Relaxed structures: Si2CGe

Hydrostatic pressure was applied to Si2CGe. The atoms and the lattice relaxed at each pressure.

Si2CGe (P-4m2), relaxed in r2SCAN+D3(BJ)-ATM:
{"group": "P-4m2", "cell": {"a": 3.443, "c": 5.038}, "sites": [["C", "1c", 0.5, 0.5, 0.5], ["Ge", "1a", 0, 0, 0], ["Si", "2g", 0, 0.5, 0.3009]]}

Si2CGe (P-4m2), at 2.5 GPa, relaxed in r2SCAN:
{"group": "P-4m2", "cell": {"a": 3.428, "c": 5.03}, "sites": [["C", "1c", 0.5, 0.5, 0.5], ["Ge", "1a", 0, 0, 0], ["Si", "2g", 0, 0.5, 0.3015]]}

Si2CGe (P-4m2), at 2.5 GPa, relaxed in PBEsol:
{"group": "P-4m2", "cell": {"a": 3.387, "c": 5.088}, "sites": [["C", "1c", 0.5, 0.5, 0.5], ["Ge", "1a", 0, 0, 0], ["Si", "2g", 0, 0.5, 0.3075]]}

Si2CGe (P-4m2), at 2.5 GPa, relaxed in r2SCAN+D3(BJ)-ATM:
{"group": "P-4m2", "cell": {"a": 3.417, "c": 5.017}, "sites": [["C", "1c", 0.5, 0.5, 0.5], ["Ge", "1a", 0, 0, 0], ["Si", "2g", 0, 0.5, 0.3019]]}

Si2CGe (P-4m2), at 5 GPa, relaxed in r2SCAN:
{"group": "P-4m2", "cell": {"a": 3.404, "c": 5.009}, "sites": [["C", "1c", 0.5, 0.5, 0.5], ["Ge", "1a", 0, 0, 0], ["Si", "2g", 0, 0.5, 0.3025]]}

Si2CGe (P-4m2), at 5 GPa, relaxed in PBEsol:
{"group": "P-4m2", "cell": {"a": 3.363, "c": 5.068}, "sites": [["C", "1c", 0.5, 0.5, 0.5], ["Ge", "1a", 0, 0, 0], ["Si", "2g", 0, 0.5, 0.3083]]}

Si2CGe (P-4m2), at 5 GPa, relaxed in r2SCAN+D3(BJ)-ATM:
{"group": "P-4m2", "cell": {"a": 3.393, "c": 4.999}, "sites": [["C", "1c", 0.5, 0.5, 0.5], ["Ge", "1a", 0, 0, 0], ["Si", "2g", 0, 0.5, 0.3029]]}

Si2CGe (P-4m2), at 7.5 GPa, relaxed in r2SCAN:
{"group": "P-4m2", "cell": {"a": 3.382, "c": 4.99}, "sites": [["C", "1c", 0.5, 0.5, 0.5], ["Ge", "1a", 0, 0, 0], ["Si", "2g", 0, 0.5, 0.3033]]}

Si2CGe (P-4m2), at 7.5 GPa, relaxed in PBEsol:
{"group": "P-4m2", "cell": {"a": 3.342, "c": 5.048}, "sites": [["C", "1c", 0.5, 0.5, 0.5], ["Ge", "1a", 0, 0, 0], ["Si", "2g", 0, 0.5, 0.3089]]}

Si2CGe (P-4m2), at 7.5 GPa, relaxed in r2SCAN+D3(BJ)-ATM:
{"group": "P-4m2", "cell": {"a": 3.371, "c": 4.98}, "sites": [["C", "1c", 0.5, 0.5, 0.5], ["Ge", "1a", 0, 0, 0], ["Si", "2g", 0, 0.5, 0.3038]]}

Si2CGe (P-4m2), at 10 GPa, relaxed in r2SCAN:
{"group": "P-4m2", "cell": {"a": 3.362, "c": 4.971}, "sites": [["C", "1c", 0.5, 0.5, 0.5], ["Ge", "1a", 0, 0, 0], ["Si", "2g", 0, 0.5, 0.3041]]}

Si2CGe (P-4m2), at 10 GPa, relaxed in PBEsol:
{"group": "P-4m2", "cell": {"a": 3.322, "c": 5.028}, "sites": [["C", "1c", 0.5, 0.5, 0.5], ["Ge", "1a", 0, 0, 0], ["Si", "2g", 0, 0.5, 0.3094]]}

Si2CGe (P-4m2), at 10 GPa, relaxed in r2SCAN+D3(BJ)-ATM:
{"group": "P-4m2", "cell": {"a": 3.352, "c": 4.961}, "sites": [["C", "1c", 0.5, 0.5, 0.5], ["Ge", "1a", 0, 0, 0], ["Si", "2g", 0, 0.5, 0.3045]]}
